Computed properties of Sc6IrRh3Cu2 (Cm)

Sc6IrRh3Cu2 was built from Sc3Ir2Cu (Cmmm) by replacing 75% of the Ir by Rh in an ordered pattern.

VASP relaxed the cell in r2SCAN, with PBE PAW potentials (Sc_sv, Cu, Rh_pv, Ir), a 500 eV cutoff, Gaussian smearing of 0.1 eV. That geometry also served for SOGGA (VASP). A copy was also relaxed with PBEsol (Quantum ESPRESSO) and the machine-learned potential SevenNet-0.

Computing times, on virtual CPUs of a shared Intel Xeon server
Method | k-points | One run
r2SCAN (VASP) | 7×7×5 | not given
PBEsol (Quantum ESPRESSO) | 7×7×5 | 7.1 min on 16 CPUs
SOGGA (VASP) | 7×7×5 | not given
SevenNet-0 | n/a | under 1 s on 1 CPU
One run is the wall time to compute the 12-atom cell from scratch, at fixed geometry with those k-points, plus any analysis of its bands, orbitals and charges, which differs between methods.

SOGGA is a GGA for solids, which keeps the gradient expansion to second order. The density of states is a broadened average over interpolated bands, and can be 20% or more from the value at the Fermi level itself.

The crystal is monoclinic (Cm). Its primitive cell in POSCAR format:
Sc6IrRh3Cu2
1.0
4.5931 -0.0037 3.1819
-4.5931 0.0037 3.1819
2.3021 -6.8976 0
Sc Cu Rh Ir
6 2 3 1
Direct
0.0003 0.0009 0.0009
0.4991 0.4997 0.0009
0.1661 0.834 0.3362
0.666 0.3339 0.3362
0.334 0.6656 0.6633
0.8344 0.166 0.6633
0.5001 0.9999 0.9988
0.9998 0.5002 0.9996
0.333 0.167 0.6683
0.8332 0.6668 0.6677
0.6667 0.8333 0.3334
0.1672 0.3328 0.3315

Property | Method and value
Formation energy (eV/atom) | r2SCAN gives −0.825, PBEsol gives −0.761, SevenNet-0 gives −0.814
Volume per atom (Å³) | r2SCAN gives 16.80, PBEsol gives 16.30, SevenNet-0 gives 17.13
Bulk modulus (GPa) | SevenNet-0 gives 125
Density of states within 0.4 eV of E_F (states/eV per atom) | r2SCAN gives 0.54, PBEsol gives 0.58, SOGGA gives 0.59

It has no band gap in r2SCAN.

At 0 K, SevenNet-0 finds no imaginary vibration in a supercell of 48 atoms. Its r2SCAN energy of mixing from Sc3Ir2Cu and Sc3Rh2Cu in the Cmmm structure is −3 meV/atom.